Relaxed structures: KLi2AcBi2

Films of KLi2AcBi2 with (11-20) faces were cut to different thicknesses. Each has the bulk's composition, and bare surfaces. The in-plane lattice was held at the bulk's, and all atoms relaxed.

The (11-20) surface of KLi2AcBi2 (P-3m1), 4.9 Å film, relaxed in HSE06:
12
Lattice="9.2058 0 0 0 8.4769 0 0 0 15.4453" pbc="T T F"
K 0 4.238 5.461
Bi 6.945 1.711 6.611
Bi 2.26 6.766 6.611
Li 1.172 0.92 6.821
Li 8.033 7.557 6.821
Ac 4.603 4.238 7.219
Ac 4.603 0 8.226
Li 8.033 3.319 8.625
Li 1.172 5.158 8.625
Bi 2.26 2.527 8.834
Bi 6.945 5.95 8.834
K 0 0 9.985

The (11-20) surface of KLi2AcBi2 (P-3m1), 4.9 Å film, relaxed in PBEsol:
12
Lattice="8.9844 0 0 0 8.4562 0 0 0 15.4453" pbc="T T F"
K 0 4.228 5.479
Bi 6.811 1.679 6.627
Bi 2.174 6.777 6.627
Li 1.057 0.969 6.799
Li 7.928 7.487 6.799
Ac 4.492 4.228 7.201
Ac 4.492 0 8.244
Li 7.928 3.259 8.646
Li 1.057 5.197 8.646
Bi 2.174 2.549 8.818
Bi 6.811 5.908 8.818
K 0 0 9.966

The (11-20) surface of KLi2AcBi2 (P-3m1), 4.9 Å film, relaxed in r2SCAN:
12
Lattice="9.1975 0 0 0 8.5077 0 0 0 15.4453" pbc="T T F"
K 0 4.254 5.453
Bi 6.949 1.71 6.615
Bi 2.248 6.798 6.615
Li 1.154 0.934 6.812
Li 8.044 7.573 6.812
Ac 4.599 4.254 7.213
Ac 4.599 0 8.233
Li 8.044 3.319 8.634
Li 1.154 5.188 8.634
Bi 2.248 2.544 8.831
Bi 6.949 5.964 8.831
K 0 0 9.992

The (11-20) surface of KLi2AcBi2 (P-3m1), 7.3 Å film, relaxed in HSE06:
18
Lattice="9.2058 0 0 0 8.4769 0 0 0 17.8906" pbc="T T F"
Li 3.549 0.98 5.847
Li 5.657 7.497 5.847
Bi 6.412 1.562 6.344
Bi 2.794 6.915 6.344
K 0 4.238 6.373
Ac 4.603 4.238 6.893
K 0 0 8.945
Ac 4.603 0 8.945
Bi 2.376 2.8 8.945
Li 7.04 2.751 8.945
Li 2.165 5.726 8.945
Bi 6.83 5.677 8.945
Ac 4.603 4.238 10.998
Bi 6.412 1.562 11.547
K 0 4.238 11.518
Bi 2.794 6.915 11.547
Li 3.549 0.98 12.043
Li 5.657 7.497 12.043

The (11-20) surface of KLi2AcBi2 (P-3m1), 7.3 Å film, relaxed in PBEsol:
18
Lattice="8.9844 0 0 0 8.4562 0 0 0 17.8906" pbc="T T F"
Li 3.404 1.007 5.91
Li 5.581 7.449 5.91
K 0 4.228 6.323
Bi 6.279 1.561 6.386
Bi 2.705 6.895 6.386
Ac 4.492 4.228 6.929
K 0 0 8.945
Ac 4.492 0 8.945
Bi 2.267 2.778 8.945
Li 6.974 2.763 8.945
Li 2.011 5.693 8.945
Bi 6.718 5.678 8.945
Ac 4.492 4.228 10.961
Bi 6.279 1.561 11.505
Bi 2.705 6.895 11.505
K 0 4.228 11.568
Li 3.404 1.007 11.981
Li 5.581 7.449 11.981

The (11-20) surface of KLi2AcBi2 (P-3m1), 7.3 Å film, relaxed in r2SCAN:
18
Lattice="9.1975 0 0 0 8.5077 0 0 0 17.8906" pbc="T T F"
Li 3.534 0.977 5.823
Li 5.664 7.531 5.823
Bi 6.414 1.569 6.347
K 0 4.254 6.346
Bi 2.783 6.938 6.347
Ac 4.599 4.254 6.891
K 0 0 8.945
Ac 4.599 0 8.945
Bi 2.359 2.813 8.945
Li 7.078 2.769 8.945
Li 2.12 5.739 8.945
Bi 6.838 5.695 8.945
Ac 4.599 4.254 11
Bi 6.414 1.569 11.543
K 0 4.254 11.545
Bi 2.783 6.938 11.543
Li 3.534 0.977 12.068
Li 5.664 7.531 12.068

The (11-20) surface of KLi2AcBi2 (P-3m1), 9.8 Å film, relaxed in HSE06:
24
Lattice="9.2058 0 0 0 8.4769 0 0 0 20.3359" pbc="T T F"
Li 3.509 1.018 5.995
Li 5.697 7.459 5.995
K 0 4.238 6.305
Bi 6.404 1.567 6.412
Bi 2.802 6.91 6.412
Ac 4.603 4.238 6.981
K 0 0 8.216
Bi 2.392 2.774 8.903
Bi 6.814 5.703 8.903
Ac 4.603 0 9.008
Li 7.214 2.843 8.98
Li 1.991 5.634 8.98
Ac 4.603 4.238 11.328
Li 1.991 1.395 11.356
Bi 6.814 1.465 11.433
Bi 2.392 7.012 11.433
Li 7.214 7.082 11.356
K 0 4.238 12.119
Ac 4.603 0 13.355
Bi 2.802 2.671 13.924
Bi 6.404 5.806 13.924
K 0 0 14.031
Li 5.697 3.22 14.341
Li 3.509 5.257 14.341

The (11-20) surface of KLi2AcBi2 (P-3m1), 9.8 Å film, relaxed in PBEsol:
24
Lattice="8.9844 0 0 0 8.4562 0 0 0 20.3359" pbc="T T F"
Li 3.354 1.053 6.097
Li 5.63 7.403 6.097
K 0 4.228 6.243
Bi 6.262 1.563 6.483
Bi 2.722 6.893 6.483
Ac 4.492 4.228 7.026
K 0 0 8.205
Bi 2.279 2.749 8.902
Bi 6.705 5.707 8.902
Ac 4.492 0 9.047
Li 7.191 2.865 8.994
Li 1.793 5.591 8.994
Li 1.793 1.363 11.342
Ac 4.492 4.228 11.289
Li 7.191 7.093 11.342
Bi 6.705 1.479 11.434
Bi 2.279 6.977 11.434
K 0 4.228 12.131
Ac 4.492 0 13.31
Bi 2.722 2.665 13.853
Bi 6.262 5.791 13.853
K 0 0 14.093
Li 5.63 3.175 14.239
Li 3.354 5.282 14.239

The (11-20) surface of KLi2AcBi2 (P-3m1), 9.8 Å film, relaxed in r2SCAN:
24
Lattice="9.1975 0 0 0 8.5077 0 0 0 20.3359" pbc="T T F"
Li 3.504 1.012 5.947
Li 5.694 7.496 5.947
K 0 4.254 6.268
Bi 6.403 1.577 6.402
Bi 2.794 6.931 6.402
Ac 4.599 4.254 6.986
K 0 0 8.191
Bi 2.373 2.785 8.908
Bi 6.825 5.723 8.908
Ac 4.599 0 8.997
Li 7.263 2.863 8.982
Li 1.935 5.645 8.982
Ac 4.599 4.254 11.339
Li 1.935 1.391 11.354
Bi 6.825 1.469 11.428
Bi 2.373 7.039 11.428
Li 7.263 7.117 11.354
K 0 4.254 12.145
Ac 4.599 0 13.35
Bi 2.794 2.677 13.933
Bi 6.403 5.83 13.933
K 0 0 14.068
Li 5.694 3.242 14.389
Li 3.504 5.265 14.389
